Relaxed structures: WMoSe2Te2

In WMoSe2Te2, one Se atom in 12 (site 1 of 4) was replaced by S or Br. All runs used one cell of 36 atoms, in which the atoms and the lattice relaxed.

S substituting for Se (site 1 of 4) in WMoSe2Te2 (P3m1), 1 in 12, relaxed in r2SCAN+rVV10:
{"group": "P31m", "cell": {"a": 5.908, "c": 27.327}, "sites": [["Mo", "1a", 0, 0, 0.1283], ["Mo", "2b", "1/3", "2/3", 0.1281], ["Mo", "3c", 0, 0.3333, 0.3781], ["S", "1a", 0, 0, 0.9343], ["Se", "1a", 0, 0, 0.3187], ["Se", "1a", 0, 0, 0.4375], ["Se", "2b", "1/3", "2/3", 0.3187], ["Se", "2b", "1/3", "2/3", 0.4375], ["Se", "2b", "1/3", "2/3", 0.9394], ["Se", "3c", 0, 0.3333, 0.5548], ["Te", "1a", 0, 0, 0.8108], ["Te", "2b", "1/3", "2/3", 0.8132], ["Te", "3c", 0, 0.3327, 0.0606], ["Te", "3c", 0, 0.3335, 0.6819], ["Te", "3c", 0, 0.3336, 0.1956], ["W", "1a", 0, 0, 0.6139], ["W", "2b", "1/3", "2/3", 0.6138], ["W", "3c", 0, 0.326, 0.8806]]}

S substituting for Se (site 1 of 4) in WMoSe2Te2 (P3m1), 1 in 12, relaxed in rVV10:
{"group": "P31m", "cell": {"a": 6.005, "c": 27.394}, "sites": [["Mo", "1a", 0, 0, 0.8716], ["Mo", "2b", "1/3", "2/3", 0.8717], ["Mo", "3c", 0, "1/3", 0.6219], ["S", "1a", 0, 0, 0.0649], ["Se", "1a", 0, 0, 0.5617], ["Se", "1a", 0, 0, 0.6822], ["Se", "2b", "1/3", "2/3", 0.0594], ["Se", "2b", "1/3", "2/3", 0.5617], ["Se", "2b", "1/3", "2/3", 0.6822], ["Se", "3c", 0, 0.3333, 0.4465], ["Te", "1a", 0, 0, 0.1901], ["Te", "2b", "1/3", "2/3", 0.1875], ["Te", "3c", 0, 0.3327, 0.9401], ["Te", "3c", 0, 0.3336, 0.8033], ["Te", "3c", 0, 0.3336, 0.3174], ["W", "1a", 0, 0, 0.3864], ["W", "2b", "1/3", "2/3", 0.3865], ["W", "3c", 0, 0.3255, 0.1192]]}
